Computed properties of V4W4SnSi3 (P-43m)

V4W4SnSi3 was built from VCoSi (F-43m; itself made from CoSi2 by substitution) by replacing 25% of the Si by Sn in an ordered pattern, then replacing Co by W.

The geometry is from PBE (VASP, 500 eV cutoff) under symmetry constraints. Values from the machine-learned potential PET-OMat-S and r2SCAN (VASP) follow a separate relaxation.

Computing times, on virtual CPUs of a shared server
Method | k-points | One run
PBE (VASP) | 6×6×6 | 4.9 min on 4 CPUs
r2SCAN (VASP) | 6×6×6 | 6.3 min on 16 CPUs
PET-OMat-S | n/a | under 1 s on 1 CPU
One run is the wall time to compute the 12-atom cell from scratch, at fixed geometry with those k-points, plus any analysis of its bands, orbitals and charges, which differs between methods.

A machine-learned potential finds that this structure, once disturbed, distorts and gains at least 614 meV per atom. The density of states is a broadened average over interpolated bands, and can be 20% or more from the value at the Fermi level itself. The spins were started parallel, and another order may lie lower.

The crystal is cubic (P-43m). Its primitive cell in POSCAR format:
V4W4SnSi3
1.0
0 -6.0007 0
-6.0007 0 0
0 0 -6.0007
Sn Si V W
1 3 4 4
Direct
0.25 0.25 0.25
0.25 0.75 0.75
0.75 0.25 0.75
0.75 0.75 0.25
0.75 0.75 0.75
0.75 0.25 0.25
0.25 0.75 0.25
0.25 0.25 0.75
0.9883 0.9883 0.9883
0.9883 0.5117 0.5117
0.5117 0.9883 0.5117
0.5117 0.5117 0.9883

Property | Method and value
Formation energy (eV/atom) | PBE gives 0.623, PET-OMat-S gives 0.658
Spin moment per atom (μB) | PBE gives 0.30, r2SCAN gives 0.37
Volume per atom (Å³) | PBE gives 18.01, PET-OMat-S gives 18.07, r2SCAN gives 17.88
Density of states within 0.4 eV of E_F (states/eV per atom) | PBE gives 1.00, r2SCAN gives 0.69

It has no band gap in PBE, and the states at the Fermi level are mainly V d and W d.

At 0 K, PET-OMat-S finds it unstable, with imaginary vibration at the zone centre (down to 122i cm⁻¹). In PBE it is unstable against its elements.